Relaxed structures: HfIrGe

In HfIrGe, every Hf atom was replaced by Zr, Nb or Ta. Each began in the structure of HfIrGe, and the atoms and the lattice relaxed within its symmetry.

HfIrGe (P-6m2), relaxed in PBEsol (our DFT code):
{"group": "P-6m2", "cell": {"a": 4.322, "c": 3.0}, "sites": [["Ge", "1f", "2/3", "1/3", 0.5], ["Hf", "1a", 0, 0, 0], ["Ir", "1d", "1/3", "2/3", 0.5]]}

HfIrGe (P-6m2), relaxed in vdW-DF-cx (VASP):
{"group": "P-6m2", "cell": {"a": 4.343, "c": 3.002}, "sites": [["Ge", "1f", "2/3", "1/3", 0.5], ["Hf", "1a", 0, 0, 0], ["Ir", "1d", "1/3", "2/3", 0.5]]}

HfIrGe (P-6m2), relaxed in mBEEF (VASP):
{"group": "P-6m2", "cell": {"a": 4.289, "c": 2.989}, "sites": [["Ge", "1f", "2/3", "1/3", 0.5], ["Hf", "1a", 0, 0, 0], ["Ir", "1d", "1/3", "2/3", 0.5]]}

HfIrGe (P-6m2), relaxed in rSCAN (GPAW):
{"group": "P-6m2", "cell": {"a": 4.325, "c": 3.046}, "sites": [["Ge", "1f", "2/3", "1/3", 0.5], ["Hf", "1a", 0, 0, 0], ["Ir", "1d", "1/3", "2/3", 0.5]]}

HfIrGe (P-6m2), relaxed in HSE06 (our DFT code):
{"group": "P-6m2", "cell": {"a": 4.332, "c": 3.028}, "sites": [["Ge", "1f", "2/3", "1/3", 0.5], ["Hf", "1a", 0, 0, 0], ["Ir", "1d", "1/3", "2/3", 0.5]]}

HfIrGe (P-6m2), relaxed in HISS+SOC (our DFT code):
{"group": "P-6m2", "cell": {"a": 4.31, "c": 3.024}, "sites": [["Ge", "1f", "2/3", "1/3", 0.5], ["Hf", "1a", 0, 0, 0], ["Ir", "1d", "1/3", "2/3", 0.5]]}

HfIrGe (P-6m2), relaxed in optB88-vdW (CP2K):
{"group": "P-6m2", "cell": {"a": 4.378, "c": 3.054}, "sites": [["Ge", "1f", "2/3", "1/3", 0.5], ["Hf", "1a", 0, 0, 0], ["Ir", "1d", "1/3", "2/3", 0.5]]}

ZrIrGe (P-6m2), relaxed in PBEsol (our DFT code):
{"group": "P-6m2", "cell": {"a": 4.341, "c": 3.016}, "sites": [["Ge", "1f", "2/3", "1/3", 0.5], ["Ir", "1d", "1/3", "2/3", 0.5], ["Zr", "1a", 0, 0, 0]]}

ZrIrGe (P-6m2), relaxed in vdW-DF-cx (VASP):
{"group": "P-6m2", "cell": {"a": 4.365, "c": 3.02}, "sites": [["Ge", "1f", "2/3", "1/3", 0.5], ["Ir", "1d", "1/3", "2/3", 0.5], ["Zr", "1a", 0, 0, 0]]}

ZrIrGe (P-6m2), relaxed in mBEEF (VASP):
{"group": "P-6m2", "cell": {"a": 4.308, "c": 3.07}, "sites": [["Ge", "1f", "2/3", "1/3", 0.5], ["Ir", "1d", "1/3", "2/3", 0.5], ["Zr", "1a", 0, 0, 0]]}

ZrIrGe (P-6m2), relaxed in rSCAN (GPAW):
{"group": "P-6m2", "cell": {"a": 4.345, "c": 3.068}, "sites": [["Ge", "1f", "2/3", "1/3", 0.5], ["Ir", "1d", "1/3", "2/3", 0.5], ["Zr", "1a", 0, 0, 0]]}

ZrIrGe (P-6m2), relaxed in HSE06 (our DFT code):
{"group": "P-6m2", "cell": {"a": 4.353, "c": 3.024}, "sites": [["Ge", "1f", "2/3", "1/3", 0.5], ["Ir", "1d", "1/3", "2/3", 0.5], ["Zr", "1a", 0, 0, 0]]}

ZrIrGe (P-6m2), relaxed in HISS+SOC (our DFT code):
{"group": "P-6m2", "cell": {"a": 4.333, "c": 3.026}, "sites": [["Ge", "1f", "2/3", "1/3", 0.5], ["Ir", "1d", "1/3", "2/3", 0.5], ["Zr", "1a", 0, 0, 0]]}

ZrIrGe (P-6m2), relaxed in optB88-vdW (CP2K):
{"group": "P-6m2", "cell": {"a": 4.402, "c": 3.063}, "sites": [["Ge", "1f", "2/3", "1/3", 0.5], ["Ir", "1d", "1/3", "2/3", 0.5], ["Zr", "1a", 0, 0, 0]]}

NbIrGe (P-6m2), relaxed in PBEsol (our DFT code):
{"group": "P-6m2", "cell": {"a": 4.292, "c": 2.854}, "sites": [["Ge", "1f", "2/3", "1/3", 0.5], ["Ir", "1d", "1/3", "2/3", 0.5], ["Nb", "1a", 0, 0, 0]]}

NbIrGe (P-6m2), relaxed in vdW-DF-cx (VASP):
{"group": "P-6m2", "cell": {"a": 4.321, "c": 2.87}, "sites": [["Ge", "1f", "2/3", "1/3", 0.5], ["Ir", "1d", "1/3", "2/3", 0.5], ["Nb", "1a", 0, 0, 0]]}

NbIrGe (P-6m2), relaxed in mBEEF (VASP):
{"group": "P-6m2", "cell": {"a": 4.271, "c": 2.837}, "sites": [["Ge", "1f", "2/3", "1/3", 0.5], ["Ir", "1d", "1/3", "2/3", 0.5], ["Nb", "1a", 0, 0, 0]]}

NbIrGe (P-6m2), relaxed in rSCAN (GPAW):
{"group": "P-6m2", "cell": {"a": 4.306, "c": 2.869}, "sites": [["Ge", "1f", "2/3", "1/3", 0.5], ["Ir", "1d", "1/3", "2/3", 0.5], ["Nb", "1a", 0, 0, 0]]}

NbIrGe (P-6m2), relaxed in HSE06 (our DFT code):
{"group": "P-6m2", "cell": {"a": 4.292, "c": 2.863}, "sites": [["Ge", "1f", "2/3", "1/3", 0.5], ["Ir", "1d", "1/3", "2/3", 0.5], ["Nb", "1a", 0, 0, 0]]}

NbIrGe (P-6m2), relaxed in HISS+SOC (our DFT code):
{"group": "P-6m2", "cell": {"a": 4.281, "c": 2.847}, "sites": [["Ge", "1f", "2/3", "1/3", 0.5], ["Ir", "1d", "1/3", "2/3", 0.5], ["Nb", "1a", 0, 0, 0]]}

NbIrGe (P-6m2), relaxed in optB88-vdW (CP2K):
{"group": "P-6m2", "cell": {"a": 4.357, "c": 2.895}, "sites": [["Ge", "1f", "2/3", "1/3", 0.5], ["Ir", "1d", "1/3", "2/3", 0.5], ["Nb", "1a", 0, 0, 0]]}

TaIrGe (P-6m2), relaxed in r2SCAN (our DFT code):
{"group": "P-6m2", "cell": {"a": 4.308, "c": 2.862}, "sites": [["Ge", "1f", "2/3", "1/3", 0.5], ["Ir", "1d", "1/3", "2/3", 0.5], ["Ta", "1a", 0, 0, 0]]}

TaIrGe (P-6m2), relaxed in PBEsol (our DFT code):
{"group": "P-6m2", "cell": {"a": 4.292, "c": 2.849}, "sites": [["Ge", "1f", "2/3", "1/3", 0.5], ["Ir", "1d", "1/3", "2/3", 0.5], ["Ta", "1a", 0, 0, 0]]}

TaIrGe (P-6m2), relaxed in vdW-DF-cx (VASP):
{"group": "P-6m2", "cell": {"a": 4.317, "c": 2.858}, "sites": [["Ge", "1f", "2/3", "1/3", 0.5], ["Ir", "1d", "1/3", "2/3", 0.5], ["Ta", "1a", 0, 0, 0]]}

TaIrGe (P-6m2), relaxed in mBEEF (VASP):
{"group": "P-6m2", "cell": {"a": 4.266, "c": 2.824}, "sites": [["Ge", "1f", "2/3", "1/3", 0.5], ["Ir", "1d", "1/3", "2/3", 0.5], ["Ta", "1a", 0, 0, 0]]}

TaIrGe (P-6m2), relaxed in rSCAN (GPAW):
{"group": "P-6m2", "cell": {"a": 4.306, "c": 2.863}, "sites": [["Ge", "1f", "2/3", "1/3", 0.5], ["Ir", "1d", "1/3", "2/3", 0.5], ["Ta", "1a", 0, 0, 0]]}

TaIrGe (P-6m2), relaxed in HSE06 (our DFT code):
{"group": "P-6m2", "cell": {"a": 4.292, "c": 2.863}, "sites": [["Ge", "1f", "2/3", "1/3", 0.5], ["Ir", "1d", "1/3", "2/3", 0.5], ["Ta", "1a", 0, 0, 0]]}

TaIrGe (P-6m2), relaxed in HISS+SOC (our DFT code):
{"group": "P-6m2", "cell": {"a": 4.276, "c": 2.85}, "sites": [["Ge", "1f", "2/3", "1/3", 0.5], ["Ir", "1d", "1/3", "2/3", 0.5], ["Ta", "1a", 0, 0, 0]]}

TaIrGe (P-6m2), relaxed in optB88-vdW (CP2K):
{"group": "P-6m2", "cell": {"a": 4.351, "c": 2.884}, "sites": [["Ge", "1f", "2/3", "1/3", 0.5], ["Ir", "1d", "1/3", "2/3", 0.5], ["Ta", "1a", 0, 0, 0]]}

TaIrGe (P-6m2), held on the lattice of HfIrGe, relaxed in r2SCAN (our DFT code):
{"group": "P-6m2", "cell": {"a": 4.328, "c": 3.044}, "sites": [["Ge", "1f", "2/3", "1/3", 0.5], ["Ir", "1d", "1/3", "2/3", 0.5], ["Ta", "1a", 0, 0, 0]]}

TaIrGe (P-6m2), held on the lattice of HfIrGe, relaxed in PBEsol (our DFT code):
{"group": "P-6m2", "cell": {"a": 4.322, "c": 3.0}, "sites": [["Ge", "1f", "2/3", "1/3", 0.5], ["Ir", "1d", "1/3", "2/3", 0.5], ["Ta", "1a", 0, 0, 0]]}

TaIrGe (P-6m2), held on the lattice of HfIrGe, relaxed in vdW-DF-cx (VASP):
{"group": "P-6m2", "cell": {"a": 4.343, "c": 3.002}, "sites": [["Ge", "1f", "2/3", "1/3", 0.5], ["Ir", "1d", "1/3", "2/3", 0.5], ["Ta", "1a", 0, 0, 0]]}

TaIrGe (P-6m2), held on the lattice of HfIrGe, relaxed in mBEEF (VASP):
{"group": "P-6m2", "cell": {"a": 4.289, "c": 2.989}, "sites": [["Ge", "1f", "2/3", "1/3", 0.5], ["Ir", "1d", "1/3", "2/3", 0.5], ["Ta", "1a", 0, 0, 0]]}

TaIrGe (P-6m2), held on the lattice of HfIrGe, relaxed in rSCAN (GPAW):
{"group": "P-6m2", "cell": {"a": 4.325, "c": 3.046}, "sites": [["Ge", "1f", "2/3", "1/3", 0.5], ["Ir", "1d", "1/3", "2/3", 0.5], ["Ta", "1a", 0, 0, 0]]}

TaIrGe (P-6m2), held on the lattice of HfIrGe, relaxed in HSE06 (our DFT code):
{"group": "P-6m2", "cell": {"a": 4.332, "c": 3.028}, "sites": [["Ge", "1f", "2/3", "1/3", 0.5], ["Ir", "1d", "1/3", "2/3", 0.5], ["Ta", "1a", 0, 0, 0]]}

TaIrGe (P-6m2), held on the lattice of HfIrGe, relaxed in HISS+SOC (our DFT code):
{"group": "P-6m2", "cell": {"a": 4.31, "c": 3.024}, "sites": [["Ge", "1f", "2/3", "1/3", 0.5], ["Ir", "1d", "1/3", "2/3", 0.5], ["Ta", "1a", 0, 0, 0]]}

TaIrGe (P-6m2), held on the lattice of HfIrGe, relaxed in optB88-vdW (CP2K):
{"group": "P-6m2", "cell": {"a": 4.377, "c": 3.054}, "sites": [["Ge", "1f", "2/3", "1/3", 0.5], ["Ir", "1d", "1/3", "2/3", 0.5], ["Ta", "1a", 0, 0, 0]]}
